BaCa3Al2Nb2O12 (I4mm)

BaCa3Al2Nb2O12 was modelled from Sr2ScNbO6 (P4/mmm; itself made from SrTiO3 by substitution) by replacing Sc by Al, then replacing 25% of the Sr by Ba in an ordered pattern, then replacing Sr by Ca.

Structure relaxed by r2SCAN in our DFT code. Also run on that structure: the hybrid HSE06@PBE (GPAW). Relaxed separately: PBEsol (our DFT code) and the machine-learned potential SevenNet-l3i5.

Computing times, on virtual CPUs of a shared Intel Xeon (Granite Rapids) server
Method | k-points | One run
r2SCAN (our DFT code) | 4×4×4 | 66 s on 1 CPU
r2SCAN (VASP) | 4×4×4 | not given
PBEsol (our DFT code) | 4×4×4 | 30 s on 1 CPU
r2SCAN (our DFT code, second run) | 4×4×4 | 54 s on 1 CPU
HSE06@PBE (GPAW) | 2×2×2 | not given
SevenNet-l3i5 | n/a | 1.6 s on 1 CPU
One run is the wall time to compute the 20-atom cell from scratch, at fixed geometry with those k-points, plus any analysis of its bands, orbitals and charges, which differs between methods.

A machine-learned potential finds that this structure, once disturbed, distorts and gains at least 28 meV per atom.

Tetragonal, I4mm (No. 107), with a = 5.532 Å, c = 15.536 Å
O 8c (0.245, 0.245, 0.0045), 4b (0, 1/2, 0.3766), 8c (0.250, 0.250, 0.2480), 4b (0, 1/2, 0.1238)
Al 4b (0, 1/2, 0.0017)
Ba 2a (0, 0, 0.3838)
Ca 2a (0, 0, 0.9027), 2a (0, 0, 0.1036), 2a (0, 0, 0.6007)
Nb 4b (0, 1/2, 0.2477)

Nb has 6 O at 1.92 to 2.00 Å.

Method | Band gap (eV) | Formation energy (eV/atom) | Volume per atom (Å³) | Highest TO phonon at Γ (cm⁻¹)
r2SCAN | 1.35 | −3.184 | 11.88 | n/a
HSE06@PBE | 2.98 | n/a | n/a | n/a
PBEsol | 1.02 | −3.001 | 11.80 | 959
SevenNet-l3i5 | n/a | −2.850 | 12.34 | 929

In r2SCAN the gap is direct; the valence edge is mainly O p; the conduction edge is mainly Nb d.

At 0 K, PBEsol finds it unstable, with imaginary vibration at the zone centre (down to 178i cm⁻¹).